Relaxed structures: In3AlPSb3

The amount of Bi in In3AlPSb3 was varied, by putting it in place of one Sb atom (next to 1 Al and 3 In) in cells of 32 and 16 atoms. In each cell the atoms and the lattice relaxed.

In3AlPSb3 (R3m), relaxed in r2SCAN (VASP):
{"group": "R3m", "cell": {"a": 4.454, "c": 43.738}, "sites": [["Al", "3a", 0, 0, 0.7514], ["In", "3a", 0, 0, 0.0007], ["In", "3a", 0, 0, 0.2451], ["In", "3a", 0, 0, 0.5033], ["P", "3a", 0, 0, 0.5617], ["Sb", "3a", 0, 0, 0.0655], ["Sb", "3a", 0, 0, 0.3099], ["Sb", "3a", 0, 0, 0.8124]]}

In3AlPSb3 (R3m), relaxed in PBEsol (VASP):
{"group": "R3m", "cell": {"a": 4.433, "c": 43.542}, "sites": [["Al", "3a", 0, 0, 0.7514], ["In", "3a", 0, 0, 0.0006], ["In", "3a", 0, 0, 0.2449], ["In", "3a", 0, 0, 0.5035], ["P", "3a", 0, 0, 0.5619], ["Sb", "3a", 0, 0, 0.0654], ["Sb", "3a", 0, 0, 0.3098], ["Sb", "3a", 0, 0, 0.8125]]}

In3AlPSb3 (R3m), relaxed in WC (SIESTA):
{"group": "R3m", "cell": {"a": 4.456, "c": 43.767}, "sites": [["Al", "3a", 0, 0, 0.7513], ["In", "3a", 0, 0, 0.0007], ["In", "3a", 0, 0, 0.245], ["In", "3a", 0, 0, 0.5033], ["P", "3a", 0, 0, 0.5619], ["Sb", "3a", 0, 0, 0.0655], ["Sb", "3a", 0, 0, 0.3099], ["Sb", "3a", 0, 0, 0.8124]]}

Bi substituting for Sb (next to 1 Al and 3 In) in In3AlPSb3 (R3m), 8.33% Bi, relaxed in r2SCAN (VASP):
{"group": "R3m", "cell": {"a": 8.923, "c": 43.833}, "sites": [["Al", "3a", 0, 0, 0.2501], ["Al", "9b", 0.1669, 0.3337, 0.5819], ["Bi", "3a", 0, 0, 0.188], ["In", "3a", 0, 0, 0.4966], ["In", "3a", 0, 0, 0.7546], ["In", "3a", 0, 0, 0.9994], ["In", "9b", 0.0043, 0.5022, 0.4962], ["In", "9b", 0.1667, 0.3335, 0.0882], ["In", "9b", 0.1669, 0.3337, 0.3328], ["P", "3a", 0, 0, 0.4382], ["P", "9b", 0.0008, 0.5004, 0.4379], ["Sb", "3a", 0, 0, 0.69], ["Sb", "3a", 0, 0, 0.9346], ["Sb", "9b", 0.0003, 0.5002, 0.1876], ["Sb", "9b", 0.1667, 0.3334, 0.0234], ["Sb", "9b", 0.1673, 0.3346, 0.2681]]}

Bi substituting for Sb (next to 1 Al and 3 In) in In3AlPSb3 (R3m), 8.33% Bi, relaxed in PBEsol (VASP):
{"group": "R3m", "cell": {"a": 8.882, "c": 43.638}, "sites": [["Al", "3a", 0, 0, 0.2503], ["Al", "9b", 0.1669, 0.3338, 0.5819], ["Bi", "3a", 0, 0, 0.188], ["In", "3a", 0, 0, 0.4964], ["In", "3a", 0, 0, 0.7548], ["In", "3a", 0, 0, 0.9995], ["In", "9b", 0.0043, 0.5022, 0.4959], ["In", "9b", 0.1668, 0.3335, 0.0884], ["In", "9b", 0.1669, 0.3338, 0.3329], ["P", "3a", 0, 0, 0.438], ["P", "9b", 0.0007, 0.5004, 0.4376], ["Sb", "3a", 0, 0, 0.6902], ["Sb", "3a", 0, 0, 0.9347], ["Sb", "9b", 0.0003, 0.5002, 0.1875], ["Sb", "9b", 0.1667, 0.3334, 0.0235], ["Sb", "9b", 0.1674, 0.3348, 0.2683]]}

Bi substituting for Sb (next to 1 Al and 3 In) in In3AlPSb3 (R3m), 8.33% Bi, relaxed in WC (SIESTA):
{"group": "R3m", "cell": {"a": 8.928, "c": 43.867}, "sites": [["Al", "3a", 0, 0, 0.7496], ["Al", "9b", 0.0006, 0.5003, 0.7513], ["Bi", "3a", 0, 0, 0.8119], ["In", "3a", 0, 0, 0.0006], ["In", "3a", 0, 0, 0.2454], ["In", "3a", 0, 0, 0.5035], ["In", "9b", 0.0002, 0.5001, 0.2451], ["In", "9b", 0.0004, 0.5002, 0.0005], ["In", "9b", 0.1689, 0.3377, 0.8373], ["P", "3a", 0, 0, 0.562], ["P", "9b", 0.1671, 0.3342, 0.8957], ["Sb", "3a", 0, 0, 0.0653], ["Sb", "3a", 0, 0, 0.3099], ["Sb", "9b", 0.0001, 0.5001, 0.3099], ["Sb", "9b", 0.0015, 0.5008, 0.0651], ["Sb", "9b", 0.1668, 0.3337, 0.1457]]}

Bi substituting for Sb (next to 1 Al and 3 In) in In3AlPSb3 (R3m), 16.7% Bi, relaxed in r2SCAN (VASP):
16
Lattice="-2.2337 3.869 0 2.2337 3.869 0 0 -2.5793 -29.3063" pbc="T T T"
Sb 0 2.579 -28.33
In 0 2.579 -25.494
P 0 0 -24.772
In 0 0 -22.222
Bi 0 5.159 -21.035
Al 0 5.159 -18.292
Sb 0 2.579 -17.459
In 0 2.579 -14.615
Sb 0 0 -13.573
In 0 0 -10.73
P 0 5.159 -10.018
In 0 5.159 -7.459
Sb 0 2.579 -6.408
Al 0 2.579 -3.742
Sb 0 0 -2.905
In 0 0 -0.07

Bi substituting for Sb (next to 1 Al and 3 In) in In3AlPSb3 (R3m), 16.7% Bi, relaxed in PBEsol (VASP):
16
Lattice="-2.2236 3.8513 0 2.2236 3.8513 0 0 -2.5675 -29.1716" pbc="T T T"
Sb 0 2.568 -28.199
In 0 2.568 -25.375
P 0 0 -24.67
In 0 0 -22.131
Bi 0 5.135 -20.939
Al 0 5.135 -18.202
Sb 0 2.568 -17.369
In 0 2.568 -14.541
Sb 0 0 -13.504
In 0 0 -10.675
P 0 5.135 -9.979
In 0 5.135 -7.43
Sb 0 2.568 -6.384
Al 0 2.568 -3.724
Sb 0 0 -2.888
In 0 0 -0.069

Bi substituting for Sb (next to 1 Al and 3 In) in In3AlPSb3 (R3m), 16.7% Bi, relaxed in WC (SIESTA):
16
Lattice="-2.2353 3.8716 0 2.2353 3.8716 0 0 -2.581 -29.3321" pbc="T T T"
Sb 0 2.581 -28.359
In 0 2.581 -25.521
P 0 0 -24.809
In 0 0 -22.251
Bi 0 5.162 -21.052
Al 0 5.162 -18.295
Sb 0 2.581 -17.465
In 0 2.581 -14.622
Sb 0 0 -13.577
In 0 0 -10.734
P 0 5.162 -10.032
In 0 5.162 -7.465
Sb 0 2.581 -6.414
Al 0 2.581 -3.742
Sb 0 0 -2.91
In 0 0 -0.076
